Relaxed structures: Hf2Ni3CuAl2

Hydrostatic pressure was applied to Hf2Ni3CuAl2. The atoms and the lattice relaxed at each pressure.

Hf2Ni3CuAl2 (P3m1), relaxed in PBEsol (VASP):
{"group": "P3m1", "cell": {"a": 4.077, "c": 7.891}, "sites": [["Al", "1c", "2/3", "1/3", 0.2434], ["Al", "1c", "2/3", "1/3", 0.7293], ["Cu", "1b", "1/3", "2/3", 0.8283], ["Hf", "1a", 0, 0, 0.9995], ["Hf", "1b", "1/3", "2/3", 0.4875], ["Ni", "1a", 0, 0, 0.3276], ["Ni", "1a", 0, 0, 0.6615], ["Ni", "1b", "1/3", "2/3", 0.1548]]}

Hf2Ni3CuAl2 (P3m1), at 3 GPa, relaxed in r2SCAN (VASP):
{"group": "P3m1", "cell": {"a": 4.058, "c": 7.906}, "sites": [["Al", "1c", "2/3", "1/3", 0.2439], ["Al", "1c", "2/3", "1/3", 0.7285], ["Cu", "1b", "1/3", "2/3", 0.8278], ["Hf", "1a", 0, 0, 0.9997], ["Hf", "1b", "1/3", "2/3", 0.4875], ["Ni", "1a", 0, 0, 0.3273], ["Ni", "1a", 0, 0, 0.6623], ["Ni", "1b", "1/3", "2/3", 0.155]]}

Hf2Ni3CuAl2 (P3m1), at 3 GPa, relaxed in PBEsol (VASP):
{"group": "P3m1", "cell": {"a": 4.054, "c": 7.841}, "sites": [["Al", "1c", "2/3", "1/3", 0.2434], ["Al", "1c", "2/3", "1/3", 0.7295], ["Cu", "1b", "1/3", "2/3", 0.8284], ["Hf", "1a", 0, 0, 0.9992], ["Hf", "1b", "1/3", "2/3", 0.4876], ["Ni", "1a", 0, 0, 0.3278], ["Ni", "1a", 0, 0, 0.6612], ["Ni", "1b", "1/3", "2/3", 0.1547]]}

Hf2Ni3CuAl2 (P3m1), at 6 GPa, relaxed in r2SCAN (VASP):
{"group": "P3m1", "cell": {"a": 4.037, "c": 7.862}, "sites": [["Al", "1c", "2/3", "1/3", 0.2439], ["Al", "1c", "2/3", "1/3", 0.7287], ["Cu", "1b", "1/3", "2/3", 0.8279], ["Hf", "1a", 0, 0, 0.9994], ["Hf", "1b", "1/3", "2/3", 0.4876], ["Ni", "1a", 0, 0, 0.3275], ["Ni", "1a", 0, 0, 0.662], ["Ni", "1b", "1/3", "2/3", 0.1549]]}

Hf2Ni3CuAl2 (P3m1), at 6 GPa, relaxed in PBEsol (VASP):
{"group": "P3m1", "cell": {"a": 4.032, "c": 7.796}, "sites": [["Al", "1c", "2/3", "1/3", 0.2434], ["Al", "1c", "2/3", "1/3", 0.7299], ["Cu", "1b", "1/3", "2/3", 0.8285], ["Hf", "1a", 0, 0, 0.9989], ["Hf", "1b", "1/3", "2/3", 0.4877], ["Ni", "1a", 0, 0, 0.328], ["Ni", "1a", 0, 0, 0.661], ["Ni", "1b", "1/3", "2/3", 0.1546]]}

Hf2Ni3CuAl2 (P3m1), at 9 GPa, relaxed in r2SCAN (VASP):
{"group": "P3m1", "cell": {"a": 4.016, "c": 7.817}, "sites": [["Al", "1c", "2/3", "1/3", 0.2439], ["Al", "1c", "2/3", "1/3", 0.7291], ["Cu", "1b", "1/3", "2/3", 0.8279], ["Hf", "1a", 0, 0, 0.9991], ["Hf", "1b", "1/3", "2/3", 0.4878], ["Ni", "1a", 0, 0, 0.3277], ["Ni", "1a", 0, 0, 0.6618], ["Ni", "1b", "1/3", "2/3", 0.1547]]}

Hf2Ni3CuAl2 (P3m1), at 9 GPa, relaxed in PBEsol (VASP):
{"group": "P3m1", "cell": {"a": 4.012, "c": 7.754}, "sites": [["Al", "1c", "2/3", "1/3", 0.2433], ["Al", "1c", "2/3", "1/3", 0.7302], ["Cu", "1b", "1/3", "2/3", 0.8285], ["Hf", "1a", 0, 0, 0.9986], ["Hf", "1b", "1/3", "2/3", 0.4878], ["Ni", "1a", 0, 0, 0.3282], ["Ni", "1a", 0, 0, 0.6608], ["Ni", "1b", "1/3", "2/3", 0.1545]]}
